Relaxed structures: Ni3S4

A uniaxial stress strained Ni3S4 along [111]. Positive strain is tensile. The atoms and the rest of the lattice relaxed, so that the only stress is the imposed one.

Ni3S4 (Fd-3m), relaxed in r2SCAN:
{"group": "Fd-3m", "origin": 2, "cell": {"a": 9.392}, "sites": [["Ni", "8b", 0.125, 0.125, 0.625], ["Ni", "16c", 0, 0, 0], ["S", "32e", 0.0082, 0.0082, 0.2418]]}

Ni3S4 (Fd-3m), -1.5% uniaxial strain along [111], relaxed in r2SCAN:
{"group": "R-3m", "cell": {"a": 6.673, "c": 16.024}, "sites": [["Ni", "3a", 0, 0, 0], ["Ni", "6c", 0, 0, 0.3763], ["Ni", "9d", 0, 0.5, 0.5], ["S", "6c", 0, 0, 0.242], ["S", "18h", 0.0218, 0.5109, 0.7529]]}

Ni3S4 (Fd-3m), -1.5% uniaxial strain along [111], relaxed in PBEsol:
{"group": "R-3m", "cell": {"a": 6.614, "c": 15.877}, "sites": [["Ni", "3a", 0, 0, 0], ["Ni", "6c", 0, 0, 0.3764], ["Ni", "9d", 0, 0.5, 0.5], ["S", "6c", 0, 0, 0.2416], ["S", "18h", 0.0224, 0.5112, 0.753]]}

Ni3S4 (Fd-3m), +1.5% uniaxial strain along [111], relaxed in r2SCAN:
{"group": "R-3m", "cell": {"a": 6.61, "c": 16.512}, "sites": [["Ni", "3b", 0, 0, 0.5], ["Ni", "6c", 0, 0, 0.1262], ["Ni", "9e", 0, 0.5, 0], ["S", "6c", 0, 0, 0.2584], ["S", "18h", 0.022, 0.511, 0.2526]]}

Ni3S4 (Fd-3m), +1.5% uniaxial strain along [111], relaxed in PBEsol:
{"group": "R-3m", "cell": {"a": 6.547, "c": 16.36}, "sites": [["Ni", "3b", 0, 0, 0.5], ["Ni", "6c", 0, 0, 0.1263], ["Ni", "9e", 0, 0.5, 0], ["S", "6c", 0, 0, 0.2585], ["S", "18h", 0.0229, 0.5114, 0.2527]]}

Ni3S4 (Fd-3m), +3% uniaxial strain along [111], relaxed in r2SCAN:
{"group": "R-3m", "cell": {"a": 6.58, "c": 16.756}, "sites": [["Ni", "3b", 0, 0, 0.5], ["Ni", "6c", 0, 0, 0.1273], ["Ni", "9e", 0, 0.5, 0], ["S", "6c", 0, 0, 0.2586], ["S", "18h", 0.0222, 0.5111, 0.2525]]}

Ni3S4 (Fd-3m), +3% uniaxial strain along [111], relaxed in PBEsol:
{"group": "R-3m", "cell": {"a": 6.513, "c": 16.602}, "sites": [["Ni", "3a", 0, 0, 0], ["Ni", "6c", 0, 0, 0.3724], ["Ni", "9d", 0, 0.5, 0.5], ["S", "6c", 0, 0, 0.2414], ["S", "18h", 0.0231, 0.5116, 0.7526]]}

Ni3S4 (Fd-3m), +3% uniaxial strain along [111], other dimensions held, relaxed in r2SCAN:
{"group": "C2/m", "cell": {"a": 11.503, "b": 6.641, "c": 6.775, "beta": 124.47}, "sites": [["Ni", "2a", 0, 0, 0], ["Ni", "2c", 0, 0, 0.5], ["Ni", "4f", 0.25, 0.25, 0.5], ["Ni", "4i", 0.1268, 0.5, 0.8802], ["S", "4i", 0.2412, 0, 0.7237], ["S", "4i", 0.2413, 0, 0.2579], ["S", "8j", 0.0082, 0.2331, 0.2578]]}

Ni3S4 (Fd-3m), +3% uniaxial strain along [111], other dimensions held, relaxed in PBEsol:
{"group": "C2/m", "cell": {"a": 11.397, "b": 6.58, "c": 6.713, "beta": 124.47}, "sites": [["Ni", "2b", 0, 0.5, 0], ["Ni", "2d", 0, 0.5, 0.5], ["Ni", "4e", 0.25, 0.25, 0], ["Ni", "4i", 0.1269, 0, 0.3805], ["S", "4i", 0.2409, 0.5, 0.7581], ["S", "4i", 0.2411, 0.5, 0.2234], ["S", "8j", 0.0086, 0.2676, 0.758]]}
